Relaxed structures: Co2Cu5Ni5

Biaxial strain was applied to Co2Cu5Ni5 in the (001) plane. Positive strain is tensile. Indices refer to the conventional cell of the ordered crystal (C2/m). The atoms and the rest of the lattice relaxed, so that the only stress is the imposed one.

Co2Cu5Ni5 (C2/m), -0.75% biaxial strain in the (001) plane, spin-polarized, relaxed in r2SCAN:
{"group": "C2/m", "cell": {"a": 10.527, "b": 3.424, "c": 8.063, "beta": 115.93}, "sites": [["Co", "4i", 0.1687, 0.5, 0.9965], ["Cu", "2d", 0, 0.5, 0.5], ["Cu", "4i", 0.0837, 0.5, 0.2515], ["Cu", "4i", 0.2496, 0, 0.2531], ["Ni", "2a", 0, 0, 0], ["Ni", "4i", 0.0843, 0, 0.7528], ["Ni", "4i", 0.1669, 0, 0.5001]]}

Co2Cu5Ni5 (C2/m), -0.75% biaxial strain in the (001) plane, spin-polarized, relaxed in PBEsol:
{"group": "C2/m", "cell": {"a": 10.394, "b": 3.448, "c": 7.963, "beta": 115.88}, "sites": [["Co", "4i", 0.1713, 0.5, 0.9974], ["Cu", "2d", 0, 0.5, 0.5], ["Cu", "4i", 0.0829, 0.5, 0.2486], ["Cu", "4i", 0.25, 0, 0.2524], ["Ni", "2a", 0, 0, 0], ["Ni", "4i", 0.0847, 0, 0.7541], ["Ni", "4i", 0.1663, 0, 0.4993]]}

Co2Cu5Ni5 (C2/m), +0.75% biaxial strain in the (001) plane, spin-polarized, relaxed in r2SCAN:
{"group": "C2/m", "cell": {"a": 10.686, "b": 3.476, "c": 7.966, "beta": 116.74}, "sites": [["Co", "4i", 0.169, 0.5, 0.9966], ["Cu", "2d", 0, 0.5, 0.5], ["Cu", "4i", 0.0836, 0.5, 0.2515], ["Cu", "4i", 0.2495, 0, 0.2533], ["Ni", "2a", 0, 0, 0], ["Ni", "4i", 0.0844, 0, 0.753], ["Ni", "4i", 0.1666, 0, 0.5001]]}

Co2Cu5Ni5 (C2/m), +0.75% biaxial strain in the (001) plane, spin-polarized, relaxed in PBEsol:
{"group": "C2/m", "cell": {"a": 10.551, "b": 3.5, "c": 7.864, "beta": 116.66}, "sites": [["Co", "4i", 0.1716, 0.5, 0.9974], ["Cu", "2d", 0, 0.5, 0.5], ["Cu", "4i", 0.0828, 0.5, 0.2484], ["Cu", "4i", 0.2499, 0, 0.2525], ["Ni", "2a", 0, 0, 0], ["Ni", "4i", 0.0846, 0, 0.7542], ["Ni", "4i", 0.1661, 0, 0.4993]]}

Co2Cu5Ni5 (C2/m), +1.5% biaxial strain in the (001) plane, spin-polarized, relaxed in r2SCAN:
{"group": "C2/m", "cell": {"a": 10.766, "b": 3.502, "c": 7.916, "beta": 117.15}, "sites": [["Co", "4i", 0.1692, 0.5, 0.9967], ["Cu", "2d", 0, 0.5, 0.5], ["Cu", "4i", 0.0837, 0.5, 0.2515], ["Cu", "4i", 0.2495, 0, 0.2534], ["Ni", "2a", 0, 0, 0], ["Ni", "4i", 0.0844, 0, 0.7531], ["Ni", "4i", 0.1665, 0, 0.5]]}

Co2Cu5Ni5 (C2/m), +1.5% biaxial strain in the (001) plane, spin-polarized, relaxed in PBEsol:
{"group": "C2/m", "cell": {"a": 10.63, "b": 3.526, "c": 7.813, "beta": 117.06}, "sites": [["Co", "4i", 0.1717, 0.5, 0.9975], ["Cu", "2d", 0, 0.5, 0.5], ["Cu", "4i", 0.0828, 0.5, 0.2483], ["Cu", "4i", 0.2499, 0, 0.2526], ["Ni", "2a", 0, 0, 0], ["Ni", "4i", 0.0845, 0, 0.7541], ["Ni", "4i", 0.166, 0, 0.4993]]}

Co2Cu5Ni5 (C2/m), +1.5% biaxial strain in the (001) plane, other dimensions held, spin-polarized, relaxed in r2SCAN:
{"group": "C2/m", "cell": {"a": 10.766, "b": 3.502, "c": 8.04, "beta": 116.66}, "sites": [["Co", "4i", 0.1688, 0.5, 0.9963], ["Cu", "2d", 0, 0.5, 0.5], ["Cu", "4i", 0.0837, 0.5, 0.2518], ["Cu", "4i", 0.2495, 0, 0.2534], ["Ni", "2a", 0, 0, 0], ["Ni", "4i", 0.0845, 0, 0.7532], ["Ni", "4i", 0.1668, 0, 0.5002]]}

Co2Cu5Ni5 (C2/m), +1.5% biaxial strain in the (001) plane, other dimensions held, spin-polarized, relaxed in PBEsol:
{"group": "C2/m", "cell": {"a": 10.63, "b": 3.526, "c": 7.937, "beta": 116.6}, "sites": [["Co", "4i", 0.1719, 0.5, 0.9973], ["Cu", "2d", 0, 0.5, 0.5], ["Cu", "4i", 0.0827, 0.5, 0.2484], ["Cu", "4i", 0.2499, 0, 0.2526], ["Ni", "2a", 0, 0, 0], ["Ni", "4i", 0.0847, 0, 0.7546], ["Ni", "4i", 0.1661, 0, 0.4992]]}
